Relaxed structures: Ir2AgCuAl12

Hydrostatic pressure was applied to Ir2AgCuAl12. The atoms and the lattice relaxed at each pressure.

Ir2AgCuAl12 (P3m1), unstable to distortion according to a learned potential, relaxed in PBEsol (VASP):
{"group": "P3m1", "cell": {"a": 4.247, "c": 16.544}, "sites": [["Ag", "1c", "2/3", "1/3", 0.843], ["Al", "1a", 0, 0, 0.1184], ["Al", "1a", 0, 0, 0.3773], ["Al", "1a", 0, 0, 0.6152], ["Al", "1a", 0, 0, 0.9025], ["Al", "1b", "1/3", "2/3", 0.2999], ["Al", "1b", "1/3", "2/3", 0.4592], ["Al", "1b", "1/3", "2/3", 0.7775], ["Al", "1b", "1/3", "2/3", 0.9786], ["Al", "1c", "2/3", "1/3", 0.0407], ["Al", "1c", "2/3", "1/3", 0.2174], ["Al", "1c", "2/3", "1/3", 0.5325], ["Al", "1c", "2/3", "1/3", 0.6911], ["Cu", "1b", "1/3", "2/3", 0.1547], ["Ir", "1b", "1/3", "2/3", 0.6126], ["Ir", "1c", "2/3", "1/3", 0.3792]]}

Ir2AgCuAl12 (P3m1), at 5 GPa, relaxed in r2SCAN (VASP):
{"group": "P3m1", "cell": {"a": 4.219, "c": 15.94}, "sites": [["Ag", "1c", "2/3", "1/3", 0.8519], ["Al", "1a", 0, 0, 0.1076], ["Al", "1a", 0, 0, 0.3739], ["Al", "1a", 0, 0, 0.6193], ["Al", "1a", 0, 0, 0.9138], ["Al", "1b", "1/3", "2/3", 0.2954], ["Al", "1b", "1/3", "2/3", 0.4584], ["Al", "1b", "1/3", "2/3", 0.7842], ["Al", "1b", "1/3", "2/3", 0.9813], ["Al", "1c", "2/3", "1/3", 0.0345], ["Al", "1c", "2/3", "1/3", 0.2103], ["Al", "1c", "2/3", "1/3", 0.5339], ["Al", "1c", "2/3", "1/3", 0.696], ["Cu", "1b", "1/3", "2/3", 0.147], ["Ir", "1b", "1/3", "2/3", 0.6166], ["Ir", "1c", "2/3", "1/3", 0.3761]]}

Ir2AgCuAl12 (P3m1), at 5 GPa, relaxed in PBEsol (VASP):
{"group": "P3m1", "cell": {"a": 4.213, "c": 16.02}, "sites": [["Ag", "1c", "2/3", "1/3", 0.8504], ["Al", "1a", 0, 0, 0.1121], ["Al", "1a", 0, 0, 0.3751], ["Al", "1a", 0, 0, 0.6183], ["Al", "1a", 0, 0, 0.9077], ["Al", "1b", "1/3", "2/3", 0.2963], ["Al", "1b", "1/3", "2/3", 0.4591], ["Al", "1b", "1/3", "2/3", 0.7825], ["Al", "1b", "1/3", "2/3", 0.9798], ["Al", "1c", "2/3", "1/3", 0.0358], ["Al", "1c", "2/3", "1/3", 0.2128], ["Al", "1c", "2/3", "1/3", 0.5337], ["Al", "1c", "2/3", "1/3", 0.6954], ["Cu", "1b", "1/3", "2/3", 0.1481], ["Ir", "1b", "1/3", "2/3", 0.6162], ["Ir", "1c", "2/3", "1/3", 0.3769]]}

Ir2AgCuAl12 (P3m1), at 10 GPa, relaxed in r2SCAN (VASP):
{"group": "P3m1", "cell": {"a": 4.238, "c": 15.032}, "sites": [["Ag", "1c", "2/3", "1/3", 0.864], ["Al", "1a", 0, 0, 0.1025], ["Al", "1a", 0, 0, 0.3905], ["Al", "1a", 0, 0, 0.603], ["Al", "1a", 0, 0, 0.918], ["Al", "1b", "1/3", "2/3", 0.2929], ["Al", "1b", "1/3", "2/3", 0.4623], ["Al", "1b", "1/3", "2/3", 0.7911], ["Al", "1b", "1/3", "2/3", 0.975], ["Al", "1c", "2/3", "1/3", 0.0354], ["Al", "1c", "2/3", "1/3", 0.2051], ["Al", "1c", "2/3", "1/3", 0.5312], ["Al", "1c", "2/3", "1/3", 0.6988], ["Cu", "1b", "1/3", "2/3", 0.1352], ["Ir", "1b", "1/3", "2/3", 0.6277], ["Ir", "1c", "2/3", "1/3", 0.3673]]}

Ir2AgCuAl12 (P3m1), at 10 GPa, relaxed in PBEsol (VASP):
{"group": "P3m1", "cell": {"a": 4.237, "c": 15.06}, "sites": [["Ag", "1c", "2/3", "1/3", 0.8642], ["Al", "1a", 0, 0, 0.1057], ["Al", "1a", 0, 0, 0.3832], ["Al", "1a", 0, 0, 0.6093], ["Al", "1a", 0, 0, 0.9165], ["Al", "1b", "1/3", "2/3", 0.2911], ["Al", "1b", "1/3", "2/3", 0.4608], ["Al", "1b", "1/3", "2/3", 0.7908], ["Al", "1b", "1/3", "2/3", 0.9747], ["Al", "1c", "2/3", "1/3", 0.0359], ["Al", "1c", "2/3", "1/3", 0.2057], ["Al", "1c", "2/3", "1/3", 0.5324], ["Al", "1c", "2/3", "1/3", 0.7002], ["Cu", "1b", "1/3", "2/3", 0.1346], ["Ir", "1b", "1/3", "2/3", 0.6262], ["Ir", "1c", "2/3", "1/3", 0.3686]]}

Ir2AgCuAl12 (P3m1), at 15 GPa, relaxed in r2SCAN (VASP):
{"group": "P3m1", "cell": {"a": 4.199, "c": 14.886}, "sites": [["Ag", "1c", "2/3", "1/3", 0.8644], ["Al", "1a", 0, 0, 0.1027], ["Al", "1a", 0, 0, 0.3913], ["Al", "1a", 0, 0, 0.6021], ["Al", "1a", 0, 0, 0.9179], ["Al", "1b", "1/3", "2/3", 0.2924], ["Al", "1b", "1/3", "2/3", 0.4622], ["Al", "1b", "1/3", "2/3", 0.7918], ["Al", "1b", "1/3", "2/3", 0.9749], ["Al", "1c", "2/3", "1/3", 0.0354], ["Al", "1c", "2/3", "1/3", 0.2046], ["Al", "1c", "2/3", "1/3", 0.5313], ["Al", "1c", "2/3", "1/3", 0.6992], ["Cu", "1b", "1/3", "2/3", 0.1346], ["Ir", "1b", "1/3", "2/3", 0.6282], ["Ir", "1c", "2/3", "1/3", 0.3668]]}

Ir2AgCuAl12 (P3m1), at 15 GPa, relaxed in PBEsol (VASP):
{"group": "P3m1", "cell": {"a": 4.2, "c": 14.882}, "sites": [["Ag", "1c", "2/3", "1/3", 0.865], ["Al", "1a", 0, 0, 0.1058], ["Al", "1a", 0, 0, 0.3853], ["Al", "1a", 0, 0, 0.6073], ["Al", "1a", 0, 0, 0.9163], ["Al", "1b", "1/3", "2/3", 0.2908], ["Al", "1b", "1/3", "2/3", 0.4611], ["Al", "1b", "1/3", "2/3", 0.7917], ["Al", "1b", "1/3", "2/3", 0.9743], ["Al", "1c", "2/3", "1/3", 0.036], ["Al", "1c", "2/3", "1/3", 0.205], ["Al", "1c", "2/3", "1/3", 0.5323], ["Al", "1c", "2/3", "1/3", 0.7005], ["Cu", "1b", "1/3", "2/3", 0.1337], ["Ir", "1b", "1/3", "2/3", 0.6271], ["Ir", "1c", "2/3", "1/3", 0.3679]]}

Ir2AgCuAl12 (P3m1), at 20 GPa, relaxed in r2SCAN (VASP):
{"group": "P3m1", "cell": {"a": 4.164, "c": 14.759}, "sites": [["Ag", "1c", "2/3", "1/3", 0.8648], ["Al", "1a", 0, 0, 0.1029], ["Al", "1a", 0, 0, 0.3921], ["Al", "1a", 0, 0, 0.6014], ["Al", "1a", 0, 0, 0.9178], ["Al", "1b", "1/3", "2/3", 0.2921], ["Al", "1b", "1/3", "2/3", 0.4622], ["Al", "1b", "1/3", "2/3", 0.7923], ["Al", "1b", "1/3", "2/3", 0.9748], ["Al", "1c", "2/3", "1/3", 0.0355], ["Al", "1c", "2/3", "1/3", 0.2042], ["Al", "1c", "2/3", "1/3", 0.5314], ["Al", "1c", "2/3", "1/3", 0.6995], ["Cu", "1b", "1/3", "2/3", 0.1342], ["Ir", "1b", "1/3", "2/3", 0.6287], ["Ir", "1c", "2/3", "1/3", 0.3664]]}

Ir2AgCuAl12 (P3m1), at 20 GPa, relaxed in PBEsol (VASP):
{"group": "P3m1", "cell": {"a": 4.165, "c": 14.744}, "sites": [["Ag", "1c", "2/3", "1/3", 0.8654], ["Al", "1a", 0, 0, 0.1059], ["Al", "1a", 0, 0, 0.3865], ["Al", "1a", 0, 0, 0.6061], ["Al", "1a", 0, 0, 0.9162], ["Al", "1b", "1/3", "2/3", 0.2905], ["Al", "1b", "1/3", "2/3", 0.4611], ["Al", "1b", "1/3", "2/3", 0.7922], ["Al", "1b", "1/3", "2/3", 0.9741], ["Al", "1c", "2/3", "1/3", 0.036], ["Al", "1c", "2/3", "1/3", 0.2046], ["Al", "1c", "2/3", "1/3", 0.5323], ["Al", "1c", "2/3", "1/3", 0.7008], ["Cu", "1b", "1/3", "2/3", 0.1332], ["Ir", "1b", "1/3", "2/3", 0.6276], ["Ir", "1c", "2/3", "1/3", 0.3674]]}
